Relaxed structures: Ca3SiO

The amount of N in Ca3SiO was varied, by putting it in place of one O atom in cells of 40 and 20 atoms. In each cell the atoms and the lattice relaxed.

Ca3SiO (Imma), relaxed in PBEsol (Quantum ESPRESSO):
{"group": "Imma", "cell": {"a": 6.578, "b": 9.301, "c": 6.597}, "sites": [["Ca", "4e", 0, 0.25, 0.4669], ["Ca", "8g", 0.25, 0.0168, 0.75], ["O", "4b", 0, 0, 0.5], ["Si", "4e", 0, 0.25, 0.9994]]}

N substituting for O in Ca3SiO (Imma), 12.5% N, relaxed in PBEsol (Quantum ESPRESSO):
{"group": "C2/m", "cell": {"a": 13.2, "b": 13.187, "c": 11.426, "beta": 125.28}, "sites": [["Ca", "4i", 0.1358, 0, 0.2506], ["Ca", "4i", 0.1361, 0.5, 0.2472], ["Ca", "8j", 0.1172, 0.3763, 0.9873], ["Ca", "8j", 0.1195, 0.3753, 0.4885], ["Ca", "8j", 0.1196, 0.1252, 0.9888], ["Ca", "8j", 0.1199, 0.1249, 0.4895], ["Ca", "8j", 0.1366, 0.25, 0.7504], ["N", "2b", 0, 0.5, 0], ["O", "2a", 0, 0, 0], ["O", "4e", 0.25, 0.25, 0], ["O", "4h", 0, 0.2501, 0.5], ["O", "4i", 0.2496, 0, 0.4995], ["Si", "4i", 0.1211, 0, 0.7477], ["Si", "4i", 0.1256, 0.5, 0.7469], ["Si", "8j", 0.1266, 0.2477, 0.2527]]}

N substituting for O in Ca3SiO (Imma), 25% N, relaxed in PBEsol (Quantum ESPRESSO):
{"group": "P2/m", "cell": {"a": 6.623, "b": 6.623, "c": 9.312, "beta": 90.0}, "sites": [["Ca", "2m", 0.4948, 0, 0.7508], ["Ca", "2n", 0.0053, 0.5, 0.7519], ["Ca", "4o", 0.2474, 0.2526, 0.0029], ["Ca", "4o", 0.2492, 0.2508, 0.4976], ["N", "1b", 0, 0.5, 0], ["O", "1d", 0.5, 0, 0], ["O", "1f", 0, 0.5, 0.5], ["O", "1g", 0.5, 0, 0.5], ["Si", "2m", 0.0003, 0, 0.7443], ["Si", "2n", 0.4999, 0.5, 0.2557]]}
